Relaxed structures: Zr2TiIr2In3

Films of Zr2TiIr2In3 with (010) faces were cut to different thicknesses. Each has the bulk's composition, and bare surfaces. Indices refer to the conventional cell of the ordered crystal (Amm2). On the hexagonal axes of the simpler crystal in which Ti and Zr aren't told apart, (010) is of the type {10-10}. The in-plane lattice was held at the bulk's, and all atoms relaxed.

Zr2TiIr2In3 (Amm2), relaxed in r2SCAN:
{"group": "Amm2", "cell": {"a": 3.204, "b": 12.968, "c": 7.452}, "sites": [["In", "2b", 0.5, 0, 0.9729], ["In", "4e", 0.5, 0.1139, 0.3272], ["Ir", "4e", 0.5, 0.1608, 0.7055], ["Ti", "2a", 0, 0, 0.6322], ["Zr", "4d", 0, 0.2107, 0.9992]]}

The (010) surface of Zr2TiIr2In3 (Amm2), 6.4 Å film, relaxed in r2SCAN:
8
Lattice="7.4542 0 0 0 3.201 0 0 0 18.4016" pbc="T T F"
Zr 4.039 0 6.734
In 1.261 1.6 6.744
Ir 6.042 1.6 7.266
Ti 6.184 0 9.201
In 3.418 1.6 9.201
Ir 6.042 1.6 11.136
Zr 4.039 0 11.668
In 1.261 1.6 11.658

The (010) surface of Zr2TiIr2In3 (Amm2), 6.4 Å film, relaxed in PBEsol:
8
Lattice="7.4126 0 0 0 3.166 0 0 0 18.4016" pbc="T T F"
Zr 4 0 6.741
In 1.252 1.583 6.824
Ir 5.996 1.583 7.267
Ti 6.183 0 9.201
In 3.427 1.583 9.201
Ir 5.996 1.583 11.134
In 1.252 1.583 11.577
Zr 4 0 11.661

The (010) surface of Zr2TiIr2In3 (Amm2), 12.9 Å film, relaxed in r2SCAN:
16
Lattice="7.4542 0 0 0 3.201 0 0 0 24.8432" pbc="T T F"
In 1.674 1.6 6.639
Zr 4.57 0 6.727
Ir 6.498 1.6 7.444
In 3.599 1.6 9.127
Ti 6.155 0 9.41
In 0.933 1.6 10.513
Ir 5.505 1.6 11.364
Zr 3.352 0 11.885
Zr 7.079 0 12.958
Ir 1.778 1.6 13.479
In 4.66 1.6 14.33
Ti 2.428 0 15.433
In 7.326 1.6 15.717
Ir 2.771 1.6 17.399
Zr 0.842 0 18.116
In 5.401 1.6 18.204

The (010) surface of Zr2TiIr2In3 (Amm2), 12.9 Å film, relaxed in PBEsol:
16
Lattice="7.4126 0 0 0 3.166 0 0 0 24.8432" pbc="T T F"
In 1.669 1.583 6.706
Zr 4.526 0 6.761
Ir 6.459 1.583 7.466
In 3.585 1.583 9.153
Ti 6.133 0 9.422
In 0.928 1.583 10.536
Ir 5.477 1.583 11.368
Zr 3.329 0 11.878
Zr 7.035 0 12.965
Ir 1.771 1.583 13.475
In 4.635 1.583 14.307
Ti 2.426 0 15.421
In 7.291 1.583 15.69
Ir 2.753 1.583 17.377
Zr 0.82 0 18.082
In 5.375 1.583 18.138

The (010) surface of Zr2TiIr2In3 (Amm2), 19.3 Å film, relaxed in r2SCAN:
24
Lattice="7.4542 0 0 0 3.201 0 0 0 31.2847" pbc="T T F"
In 1.808 1.6 6.629
Zr 4.696 0 6.704
Ir 6.629 1.6 7.415
In 3.731 1.6 9.109
Ti 6.279 0 9.382
In 1.056 1.6 10.469
Ir 5.632 1.6 11.325
Zr 3.439 0 11.868
Zr 7.246 0 12.914
Ir 1.938 1.6 13.543
In 4.76 1.6 14.155
Ti 2.484 0 15.642
In 7.399 1.6 15.642
In 4.76 1.6 17.13
Ir 1.938 1.6 17.742
Zr 7.246 0 18.371
Zr 3.439 0 19.417
Ir 5.632 1.6 19.959
In 1.056 1.6 20.816
Ti 6.279 0 21.903
In 3.731 1.6 22.176
Ir 6.629 1.6 23.869
Zr 4.696 0 24.58
In 1.808 1.6 24.655

The (010) surface of Zr2TiIr2In3 (Amm2), 19.3 Å film, relaxed in PBEsol:
24
Lattice="7.4126 0 0 0 3.166 0 0 0 31.2847" pbc="T T F"
In 1.801 1.583 6.716
Zr 4.651 0 6.762
Ir 6.589 1.583 7.46
In 3.714 1.583 9.158
Ti 6.254 0 9.417
In 1.048 1.583 10.515
Ir 5.601 1.583 11.355
Zr 3.413 0 11.882
Zr 7.201 0 12.944
Ir 1.93 1.583 13.557
In 4.733 1.583 14.161
Ti 2.493 0 15.642
In 7.366 1.583 15.642
In 4.733 1.583 17.123
Ir 1.93 1.583 17.728
Zr 7.201 0 18.34
Zr 3.413 0 19.403
Ir 5.601 1.583 19.93
In 1.048 1.583 20.77
Ti 6.254 0 21.867
In 3.714 1.583 22.127
Ir 6.589 1.583 23.824
Zr 4.651 0 24.523
In 1.801 1.583 24.568
